Relaxed structures: TiTaC2

In TiTaC2, every Ta atom was replaced by Cr, Zr or Nb. Each began in the structure of TiTaC2, and the atoms and the lattice relaxed within its symmetry.

TiCrC2 (P4/mmm), spin-polarized, not the ground state, unstable to distortion according to a learned potential, relaxed in PBE (VASP):
{"group": "P4/mmm", "cell": {"a": 3.002, "c": 4.166}, "sites": [["C", "1b", 0, 0, 0.5], ["C", "1c", 0.5, 0.5, 0], ["Cr", "1a", 0, 0, 0], ["Ti", "1d", 0.5, 0.5, 0.5]]}
